Relaxed structures: Ca3GeS

The amount of N in Ca3GeS was varied, by putting it in place of one S atom in cells of 40 and 20 atoms. In each cell the atoms and the lattice relaxed.

N substituting for S in Ca3GeS (Pnma), 12.5% N, spin-polarized, relaxed in r2SCAN:
{"group": "P-1", "cell": {"a": 10.315, "b": 10.368, "c": 12.354, "alpha": 112.88, "beta": 112.63, "gamma": 94.31}, "sites": [["Ca", "2i", 0.0315, 0.2191, 0.5702], ["Ca", "2i", 0.0346, 0.7188, 0.936], ["Ca", "2i", 0.0867, 0.0284, 0.2504], ["Ca", "2i", 0.1553, 0.467, 0.4449], ["Ca", "2i", 0.2124, 0.6615, 0.2496], ["Ca", "2i", 0.2454, 0.4168, 0.9506], ["Ca", "2i", 0.2826, 0.8411, 0.7529], ["Ca", "2i", 0.2885, 0.0988, 0.0697], ["Ca", "2i", 0.352, 0.0363, 0.5705], ["Ca", "2i", 0.4163, 0.4525, 0.7723], ["Ca", "2i", 0.4706, 0.7548, 0.0522], ["Ca", "2i", 0.4719, 0.29, 0.4415], ["Ge", "2i", 0.1515, 0.571, 0.7456], ["Ge", "2i", 0.1824, 0.104, 0.7559], ["Ge", "2i", 0.3319, 0.4096, 0.2536], ["Ge", "2i", 0.3436, 0.9185, 0.2423], ["N", "1e", 0.5, 0.5, 0], ["S", "1a", 0, 0, 0], ["S", "1c", 0, 0.5, 0], ["S", "1d", 0.5, 0, 0], ["S", "2i", 0.25, 0.2469, 0.5021], ["S", "2i", 0.2509, 0.7512, 0.5023]]}

N substituting for S in Ca3GeS (Pnma), 12.5% N, spin-polarized, relaxed in PBEsol:
{"group": "P-1", "cell": {"a": 10.205, "b": 10.254, "c": 12.224, "alpha": 112.7, "beta": 112.38, "gamma": 94.76}, "sites": [["Ca", "2i", 0.0301, 0.2176, 0.5689], ["Ca", "2i", 0.0351, 0.7199, 0.9364], ["Ca", "2i", 0.0864, 0.0313, 0.2507], ["Ca", "2i", 0.1553, 0.466, 0.4443], ["Ca", "2i", 0.2097, 0.6626, 0.2498], ["Ca", "2i", 0.2445, 0.4165, 0.9511], ["Ca", "2i", 0.284, 0.84, 0.753], ["Ca", "2i", 0.2886, 0.0993, 0.0687], ["Ca", "2i", 0.3522, 0.0367, 0.5697], ["Ca", "2i", 0.417, 0.451, 0.7721], ["Ca", "2i", 0.4697, 0.754, 0.0515], ["Ca", "2i", 0.4728, 0.2899, 0.4414], ["Ge", "2i", 0.1512, 0.5679, 0.7457], ["Ge", "2i", 0.1848, 0.1039, 0.7558], ["Ge", "2i", 0.3284, 0.4096, 0.2537], ["Ge", "2i", 0.3439, 0.9215, 0.2422], ["N", "1e", 0.5, 0.5, 0], ["S", "1a", 0, 0, 0], ["S", "1c", 0, 0.5, 0], ["S", "1d", 0.5, 0, 0], ["S", "2i", 0.2506, 0.2475, 0.5028], ["S", "2i", 0.2508, 0.7513, 0.5026]]}

N substituting for S in Ca3GeS (Pnma), 25% N, relaxed in r2SCAN:
20
Lattice="0.0372 -0.0094 6.9768 7.4764 0.0128 0.0401 0.017 10.1248 -0.0135" pbc="T T T"
S 3.738 0.006 0.02
S 3.747 5.069 0.013
Ge 6.923 2.507 0.176
Ca 3.389 7.627 0.842
Ca 1.399 4.412 1.26
Ca 1.338 0.522 1.496
Ca 5.366 0.519 2.279
Ca 5.158 4.477 2.26
Ca 7.25 7.821 2.829
Ge 3.208 2.51 3.349
N 0.019 -0.005 3.488
S 0.027 5.058 3.482
Ge 4.323 7.618 3.655
Ca 0.281 2.308 4.175
Ca 2.373 5.652 4.743
Ca 2.165 9.609 4.724
Ca 6.193 9.606 5.507
Ca 6.131 5.717 5.743
Ca 4.142 2.501 6.162
Ge 0.607 7.621 6.827

N substituting for S in Ca3GeS (Pnma), 25% N, relaxed in PBEsol:
20
Lattice="0.0378 -0.0085 6.8687 7.427 0.0212 0.0405 0.0284 10.0495 -0.0122" pbc="T T T"
S 3.714 0.011 0.02
S 3.728 5.035 0.014
Ge 6.859 2.501 0.198
Ca 3.396 7.573 0.821
Ca 1.394 4.395 1.226
Ca 1.331 0.511 1.461
Ca 5.336 0.515 2.246
Ca 5.132 4.454 2.235
Ca 7.229 7.766 2.8
Ge 3.174 2.494 3.27
N 0.019 -0.004 3.434
S 0.033 5.02 3.428
Ge 4.319 7.568 3.627
Ca 0.264 2.296 4.097
Ca 2.361 5.608 4.662
Ca 2.157 9.547 4.651
Ca 6.162 9.551 5.436
Ca 6.1 5.667 5.671
Ca 4.097 2.489 6.076
Ge 0.634 7.561 6.699
